Ca2Rh2Sb (C2/c)

The starting structure is a calculated one from the Open Quantum Materials Database.

Method
The geometry is from r2SCAN (our DFT code, 500 eV cutoff) under symmetry constraints. Single-point runs followed with the hybrid HSE06 (our DFT code). Values from PBEsol (our DFT code) and the machine-learned potential PET-OMat-S follow a separate relaxation.

Computing times, on virtual CPUs of a shared AMD EPYC server
Method | k-points | One run
r2SCAN (our DFT code) | 7×7×4 | 1.8 min on 1 CPU
r2SCAN (VASP) | 7×7×4 | not given
PBEsol (our DFT code) | 7×7×4 | 68 s on 1 CPU
r2SCAN+SOC (our DFT code) | 7×7×4 | 64 s on 4 CPUs
HSE06 (our DFT code) | 7×7×4 | 56 s on 8 CPUs
HISS (our DFT code) | 7×7×4 | 55 s on 8 CPUs
PET-OMat-S | n/a | under 1 s on 1 CPU
One run is the wall time to compute the 10-atom cell from scratch, at fixed geometry with those k-points, plus any analysis of its bands, orbitals and charges, which differs between methods.

HSE06 tends to make a metal's bands too wide and its moments too large, so a GGA is often nearer to measurement. The density of states is a broadened average over interpolated bands, and can be 20% or more from the value at the Fermi level itself.

Structure
{"space_group": "C2/c (No. 15)", "abc_angstrom": [9.953, 5.697, 7.929], "angles": [90, 102.87, 90], "sites": [["Ca", "8f", 0.1478, 0.1425, 0.148], ["Rh", "8f", 0.1343, 0.6388, 0.0008], ["Sb", "4e", 0, 0.628, 0.25]]}

Stability
At 0 K, PBEsol finds no imaginary vibration at the zone centre.

Properties
Property | Method and value
Formation energy (eV/atom) | r2SCAN gives −0.765, PBEsol gives −0.677, PET-OMat-S gives −0.683
Volume per atom (Å³) | r2SCAN gives 21.91, PBEsol gives 21.40, PET-OMat-S gives 22.48
Bulk modulus (GPa) | PBEsol gives 80, PET-OMat-S gives 70
Density of states at E_F (states/eV per atom) | r2SCAN gives 0.29, HSE06 gives 0.20, PBEsol gives 0.33
Shear modulus (GPa) | PBEsol gives 34, PET-OMat-S gives 30
Debye temperature from elasticity (K) | PBEsol gives 279, PET-OMat-S gives 263
Highest phonon at Γ (cm⁻¹) | PBEsol gives 228, PET-OMat-S gives 211

It has no band gap in r2SCAN. It has none in HSE06 or HISS either.